Computed properties of Ta5Nb3Co8 (Cm)

Ta5Nb3Co8 was derived from TaRh (P21/m) by replacing Rh by Cu, then replacing Cu by Co, then replacing 37.5% of the Ta by Nb in an ordered pattern.

How was it computed?
The geometry is from r2SCAN (our DFT code, 500 eV cutoff) under symmetry constraints. Single-point runs followed with the hybrid HSE06 (our DFT code). Values from PBEsol (our DFT code) follow a separate relaxation.

Computing times, on virtual CPUs of a shared AMD EPYC server
Method | k-points | One run
r2SCAN (our DFT code) | 6×6×6 | 2.4 min on 2 CPUs
r2SCAN (VASP) | 6×6×6 | not given
PBEsol (our DFT code) | 6×6×6 | 3.6 min on 1 CPU
r2SCAN+rVV10 (our DFT code) | 6×6×6 | 96 s on 2 CPUs
HSE06 (our DFT code) | 6×6×6 | 1.7 min on 16 CPUs
One run is the wall time to compute the 16-atom cell from scratch, at fixed geometry with those k-points, plus any analysis of its bands, orbitals and charges, which differs between methods.

The properties listed below are for a state with no moment on Co. HSE06 tends to make a metal's bands too wide and its moments too large, so a GGA is often nearer to measurement. The density of states is a broadened average over interpolated bands, and can be 20% or more from the value at the Fermi level itself.

Where are the atoms?
data_Ta5Nb3Co8
_symmetry_space_group_name_H-M 'Cm'
_symmetry_Int_Tables_number 8
_cell_length_a 9.965
_cell_length_b 7.864
_cell_length_c 6.567
_cell_angle_alpha 90
_cell_angle_beta 118.66
_cell_angle_gamma 90
loop_
_atom_site_label
_atom_site_fract_x
_atom_site_fract_y
_atom_site_fract_z
Co1 0.8156 0 0.2036
Co2 0.567 0 0.7058
Co3 0.3161 0 0.2042
Co4 0.0683 0 0.7084
Co5 0.1836 0.2501 0.2954
Co6 0.4327 0.25 0.7937
Ta1 0.0194 0 0.0697
Ta2 0.7686 0 0.5718
Nb1 0.5191 0 0.0699
Ta3 0.2688 0 0.5707
Nb2 0.4808 0.2513 0.4297
Ta4 0.2314 0.2502 0.9292

What is known of its stability?
At 0 K, the machine-learned potential MACE-MPA-0 finds no imaginary vibration at the zone centre.

What does the calculation predict?
Method | Formation energy (eV/atom) | Volume per atom (Å³) | Density of states within 0.4 eV of E_F (states/eV per atom)
r2SCAN | −0.116 | 14.11 | 0.61
HSE06 | n/a | n/a | 0.36
PBEsol | −0.231 | 13.92 | 0.72

It has no band gap in r2SCAN. It has none in HSE06 either.